Cubic Co3Mn4O6F6 from first principles

The starting structure is that of Zn3Sb4O6F6 (I-43m), with Sb replaced by Mn, and Zn replaced by Co.

Method
VASP relaxed the atoms and the lattice in PBE+U, with PBE PAW potentials (O, F, Mn_pv, Co), a 520 eV cutoff, Gaussian smearing of 0.05 eV, U = 3.9 eV on Mn d, U = 3.32 eV on Co d and 4×4×4 k-points along the computed cell's own vectors. r2SCAN was run once at that geometry, with no U, from the same starting spins. The spins are collinear and spin–orbit coupling is left out, so no moment has an orbital part. An atom's moment is the part within a sphere round it, so the atoms' moments needn't add up to the cell's. In a test, such moments on V to Ni lay typically 0.2 to 0.4 μB from measured ordered moments. In a test, a search of spin orders like the one below ended with antiparallel spins for three in four known antiferromagnets, and with parallel ones for seven in eight ferromagnets.

Computing times, on virtual CPUs of a shared Intel Xeon server
Method | k-points | Work | Runs | Total CPU time
PBE+U (VASP) | 4×4×4 | 1 cell of 19 atoms, relaxed | 27 | 15 h
r2SCAN (VASP) | 4×4×4 | 1 cell of 19 atoms, fixed geometry | 1 | 34 min
A total includes any relaxation, mostly from another method's geometry, and further runs for band edges, spin states, other properties or references, whose cells and meshes can differ.

A machine-learned potential finds that the relaxed structure, once disturbed, distorts and gains about 186 meV per atom or more. In a metal, r2SCAN tends to overstate moments. The PBE+U formation energy is against the pure elements, each relaxed by the same method but with no U on Mn or Co. It includes the fitted corrections of Wang et al. (2021) that the Materials Project uses: −0.687 eV for each O, −0.462 eV for each F, −1.668 eV for each Mn and −1.638 eV for each Co. In a test on known compounds, such values lay typically 0.05 eV per atom from measured enthalpies, and over 0.18 in one case of ten. It doesn't show whether the crystal is stable against other compounds.

Results
Property | Method and value
Net spin moment of the 19-atom cell | PBE+U gives 7.00 μB, r2SCAN gives 7.00 μB
Formation energy | PBE+U gives −1.865 eV/atom
Volume | PBE+U gives 14.06 Å³ per atom

In PBE+U the state given has antiparallel spins that don't cancel, and no gap or one of under 0.1 eV. Its spins started with sizes of 5 μB on Mn and 4 μB on Co. The crystal was first relaxed from a start with parallel spins, and two other patterns of signs were then tried at that geometry. The lower lay 156 meV per atom of Co or Mn below the first state, so it was relaxed in its turn and is the one given. The first had parallel spins, with a net moment of 31.00 μB for this cell. An order that wasn't tried may lie lower. The relaxation kept the symmetry of the atoms and their starting spins. Any distortions of under 0.02 Å were then averaged out.

Structure
The crystal is cubic (I-43m). Its 19-atom cell in fractional coordinates:
a, b, c = 7.028, 7.028, 7.028 Å; α, β, γ = 109.47°, 109.47°, 109.47°
O 0 0.7287 0.7287
O 0.2713 0 0.2713
O 0 0.2713 0.2713
O 0.7287 0 0.7287
O 0.2713 0.2713 0
O 0.7287 0.7287 0
F 0.25 0.75 0.5
F 0.75 0.25 0.5
F 0.5 0.25 0.75
F 0.5 0.75 0.25
F 0.75 0.5 0.25
F 0.25 0.5 0.75
Mn 0.2937 0 0
Mn 0 0 0.2937
Mn 0 0.2937 0
Mn 0.7063 0.7063 0.7063
Co 0 0.5 0.5
Co 0.5 0 0.5
Co 0.5 0.5 0

Spin moments in μB, in the same order of atoms:
PBE+U: −0.22 −0.22 −0.22 −0.22 −0.22 −0.22 −0.09 −0.09 −0.09 −0.09 −0.09 −0.09 4.39 4.39 4.39 4.39 −3.12 −3.12 −3.12
r2SCAN: −0.16 −0.16 −0.16 −0.16 −0.16 −0.16 −0.09 −0.09 −0.09 −0.09 −0.09 −0.09 4.20 4.20 4.20 4.20 −3.03 −3.03 −3.03